Relaxed structures: Sr2SiS4

In Sr2SiS4, every Sr atom was replaced by Ca or Pb. Each began in the structure of Sr2SiS4, and the atoms and the lattice relaxed within its symmetry.

Sr2SiS4 (P21/m), relaxed in HSE06 (VASP):
{"group": "P2_1/m", "cell": {"a": 6.614, "b": 6.656, "c": 8.264, "beta": 108.12}, "sites": [["S", "2e", 0.3868, 0.75, 0.0611], ["S", "2e", 0.4176, 0.75, 0.6364], ["S", "4f", 0.012, 0.5025, 0.7379], ["Si", "2e", 0.2227, 0.75, 0.7974], ["Sr", "2e", 0.2172, 0.25, 0.0484], ["Sr", "2e", 0.2725, 0.25, 0.5695]]}

Sr2SiS4 (P21/m), relaxed in PBEsol (VASP):
{"group": "P2_1/m", "cell": {"a": 6.516, "b": 6.551, "c": 8.191, "beta": 108.43}, "sites": [["S", "2e", 0.3859, 0.75, 0.0643], ["S", "2e", 0.4157, 0.75, 0.6324], ["S", "4f", 0.0042, 0.0023, 0.7354], ["Si", "2e", 0.2187, 0.75, 0.7959], ["Sr", "2e", 0.2171, 0.25, 0.0489], ["Sr", "2e", 0.2753, 0.25, 0.5713]]}

Sr2SiS4 (P21/m), relaxed in r2SCAN (VASP):
{"group": "P2_1/m", "cell": {"a": 6.599, "b": 6.656, "c": 8.266, "beta": 108.26}, "sites": [["S", "2e", 0.3856, 0.75, 0.0613], ["S", "2e", 0.4166, 0.75, 0.6357], ["S", "4f", 0.0097, 0.5016, 0.7368], ["Si", "2e", 0.2205, 0.75, 0.7965], ["Sr", "2e", 0.216, 0.25, 0.0481], ["Sr", "2e", 0.2758, 0.25, 0.571]]}

Sr2SiS4 (P21/m), relaxed in MS-B86bl (VASP):
{"group": "P2_1/m", "cell": {"a": 6.701, "b": 6.77, "c": 8.375, "beta": 107.9}, "sites": [["S", "2e", 0.3869, 0.75, 0.0594], ["S", "2e", 0.4193, 0.75, 0.6385], ["S", "4f", 0.016, 0.5051, 0.7394], ["Si", "2e", 0.2255, 0.75, 0.7985], ["Sr", "2e", 0.2173, 0.25, 0.0478], ["Sr", "2e", 0.2682, 0.25, 0.5677]]}

Sr2SiS4 (P21/m), relaxed in optB88-vdW (SIESTA):
{"group": "P2_1/m", "cell": {"a": 6.611, "b": 6.623, "c": 8.291, "beta": 108.45}, "sites": [["S", "2e", 0.3858, 0.75, 0.0663], ["S", "2e", 0.4143, 0.75, 0.6305], ["S", "4f", 0.0019, 0.0034, 0.7354], ["Si", "2e", 0.2174, 0.75, 0.7961], ["Sr", "2e", 0.2204, 0.25, 0.0496], ["Sr", "2e", 0.2752, 0.25, 0.5718]]}

Ca2SiS4 (P21/m), unstable to distortion according to a learned potential, relaxed in HSE06 (VASP):
{"group": "P2_1/m", "cell": {"a": 6.449, "b": 6.601, "c": 7.727, "beta": 107.57}, "sites": [["Ca", "2e", 0.2198, 0.25, 0.0522], ["Ca", "2e", 0.2538, 0.25, 0.564], ["S", "2e", 0.4145, 0.75, 0.0817], ["S", "2e", 0.429, 0.75, 0.6273], ["S", "4f", 0.0162, 0.5038, 0.7454], ["Si", "2e", 0.2379, 0.75, 0.8053]]}

Ca2SiS4 (P21/m), unstable to distortion according to a learned potential, relaxed in PBEsol (VASP):
{"group": "P2_1/m", "cell": {"a": 6.372, "b": 6.483, "c": 7.646, "beta": 107.7}, "sites": [["Ca", "2e", 0.2217, 0.25, 0.0536], ["Ca", "2e", 0.2536, 0.25, 0.5639], ["S", "2e", 0.4144, 0.75, 0.0858], ["S", "2e", 0.4261, 0.75, 0.6223], ["S", "4f", 0.0089, 0.001, 0.744], ["Si", "2e", 0.2345, 0.75, 0.8046]]}

Ca2SiS4 (P21/m), unstable to distortion according to a learned potential, relaxed in r2SCAN (VASP):
{"group": "P2_1/m", "cell": {"a": 6.442, "b": 6.593, "c": 7.718, "beta": 107.6}, "sites": [["Ca", "2e", 0.2196, 0.25, 0.0524], ["Ca", "2e", 0.2556, 0.25, 0.5645], ["S", "2e", 0.4137, 0.75, 0.0823], ["S", "2e", 0.4278, 0.75, 0.6262], ["S", "4f", 0.0142, 0.5028, 0.7449], ["Si", "2e", 0.236, 0.75, 0.8048]]}

Ca2SiS4 (P21/m), unstable to distortion according to a learned potential, relaxed in MS-B86bl (VASP):
{"group": "P2_1/m", "cell": {"a": 6.523, "b": 6.712, "c": 7.838, "beta": 107.53}, "sites": [["Ca", "2e", 0.217, 0.25, 0.0516], ["Ca", "2e", 0.2541, 0.25, 0.5643], ["S", "2e", 0.4147, 0.75, 0.0794], ["S", "2e", 0.4311, 0.75, 0.6298], ["S", "4f", 0.0194, 0.5062, 0.7457], ["Si", "2e", 0.2401, 0.75, 0.8055]]}

Ca2SiS4 (P21/m), unstable to distortion according to a learned potential, relaxed in optB88-vdW (SIESTA):
{"group": "P2_1/m", "cell": {"a": 6.465, "b": 6.543, "c": 7.716, "beta": 107.59}, "sites": [["Ca", "2e", 0.226, 0.25, 0.055], ["Ca", "2e", 0.2523, 0.25, 0.5635], ["S", "2e", 0.4145, 0.75, 0.0884], ["S", "2e", 0.4241, 0.75, 0.6199], ["S", "4f", 0.0069, 0.0022, 0.7448], ["Si", "2e", 0.2334, 0.75, 0.8052]]}

Pb2SiS4 (P21/m), unstable to distortion according to a learned potential, relaxed in PBEsol (VASP):
{"group": "P2_1/m", "cell": {"a": 6.54, "b": 6.459, "c": 8.236, "beta": 108.31}, "sites": [["Pb", "2e", 0.245, 0.25, 0.0536], ["Pb", "2e", 0.2489, 0.25, 0.5653], ["S", "2e", 0.3806, 0.75, 0.0581], ["S", "2e", 0.4176, 0.75, 0.6374], ["S", "4f", 0.005, 0.5045, 0.273], ["Si", "2e", 0.2118, 0.75, 0.7915]]}

Pb2SiS4 (P21/m), unstable to distortion according to a learned potential, relaxed in r2SCAN (VASP):
{"group": "P2_1/m", "cell": {"a": 6.637, "b": 6.574, "c": 8.426, "beta": 108.25}, "sites": [["Pb", "2e", 0.2422, 0.25, 0.5624], ["Pb", "2e", 0.2518, 0.25, 0.0534], ["S", "2e", 0.3765, 0.75, 0.0491], ["S", "2e", 0.421, 0.75, 0.6445], ["S", "4f", 0.0001, 0.5005, 0.2756], ["Si", "2e", 0.2116, 0.75, 0.789]]}

Pb2SiS4 (P21/m), unstable to distortion according to a learned potential, relaxed in MS-B86bl (VASP):
{"group": "P2_1/m", "cell": {"a": 6.859, "b": 6.634, "c": 8.612, "beta": 107.86}, "sites": [["Pb", "2e", 0.2235, 0.25, 0.5539], ["Pb", "2e", 0.2725, 0.25, 0.0547], ["S", "2e", 0.3714, 0.75, 0.0414], ["S", "2e", 0.4227, 0.75, 0.6495], ["S", "4f", 0.0079, 0.5011, 0.7235], ["Si", "2e", 0.213, 0.75, 0.7863]]}

Pb2SiS4 (P21/m), unstable to distortion according to a learned potential, relaxed in optB88-vdW (SIESTA):
{"group": "P2_1/m", "cell": {"a": 6.665, "b": 6.589, "c": 8.422, "beta": 108.4}, "sites": [["Pb", "2e", 0.2453, 0.25, 0.0543], ["Pb", "2e", 0.2543, 0.25, 0.5679], ["S", "2e", 0.3769, 0.75, 0.0569], ["S", "2e", 0.4145, 0.75, 0.6371], ["S", "4f", 0.0077, 0.5043, 0.2739], ["Si", "2e", 0.2087, 0.75, 0.7908]]}

Ca2SiS4 (P21/m), held on the lattice of Sr2SiS4, relaxed in HSE06 (VASP):
{"group": "P2_1/m", "cell": {"a": 6.614, "b": 6.656, "c": 8.265, "beta": 108.12}, "sites": [["Ca", "2e", 0.2223, 0.25, 0.0443], ["Ca", "2e", 0.2411, 0.25, 0.557], ["S", "2e", 0.4074, 0.75, 0.0658], ["S", "2e", 0.4402, 0.75, 0.6448], ["S", "4f", 0.0247, 0.504, 0.7425], ["Si", "2e", 0.2418, 0.75, 0.8036]]}

Ca2SiS4 (P21/m), held on the lattice of Sr2SiS4, relaxed in PBEsol (VASP):
{"group": "P2_1/m", "cell": {"a": 6.516, "b": 6.551, "c": 8.19, "beta": 108.43}, "sites": [["Ca", "2e", 0.2196, 0.25, 0.0462], ["Ca", "2e", 0.2471, 0.25, 0.5615], ["S", "2e", 0.4098, 0.75, 0.0704], ["S", "2e", 0.4379, 0.75, 0.6407], ["S", "4f", 0.0171, 0.0002, 0.7415], ["Si", "2e", 0.2388, 0.75, 0.8035]]}

Ca2SiS4 (P21/m), held on the lattice of Sr2SiS4, relaxed in r2SCAN (VASP):
{"group": "P2_1/m", "cell": {"a": 6.599, "b": 6.656, "c": 8.266, "beta": 108.26}, "sites": [["Ca", "2e", 0.2198, 0.25, 0.0451], ["Ca", "2e", 0.2466, 0.25, 0.5604], ["S", "2e", 0.4081, 0.75, 0.0668], ["S", "2e", 0.4383, 0.75, 0.6437], ["S", "4f", 0.0223, 0.5033, 0.7425], ["Si", "2e", 0.2399, 0.75, 0.8036]]}

Ca2SiS4 (P21/m), held on the lattice of Sr2SiS4, relaxed in MS-B86bl (VASP):
{"group": "P2_1/m", "cell": {"a": 6.7, "b": 6.77, "c": 8.376, "beta": 107.9}, "sites": [["Ca", "2e", 0.225, 0.25, 0.0448], ["Ca", "2e", 0.2352, 0.25, 0.5545], ["S", "2e", 0.4052, 0.75, 0.0627], ["S", "2e", 0.4406, 0.75, 0.6459], ["S", "4f", 0.0277, 0.5061, 0.7429], ["Si", "2e", 0.2429, 0.75, 0.8032]]}

Ca2SiS4 (P21/m), held on the lattice of Sr2SiS4, relaxed in optB88-vdW (SIESTA):
{"group": "P2_1/m", "cell": {"a": 6.611, "b": 6.623, "c": 8.291, "beta": 108.45}, "sites": [["Ca", "2e", 0.2233, 0.25, 0.0478], ["Ca", "2e", 0.2478, 0.25, 0.5635], ["S", "2e", 0.4094, 0.75, 0.0724], ["S", "2e", 0.435, 0.75, 0.6386], ["S", "4f", 0.0134, 0.0015, 0.7417], ["Si", "2e", 0.2361, 0.75, 0.8036]]}
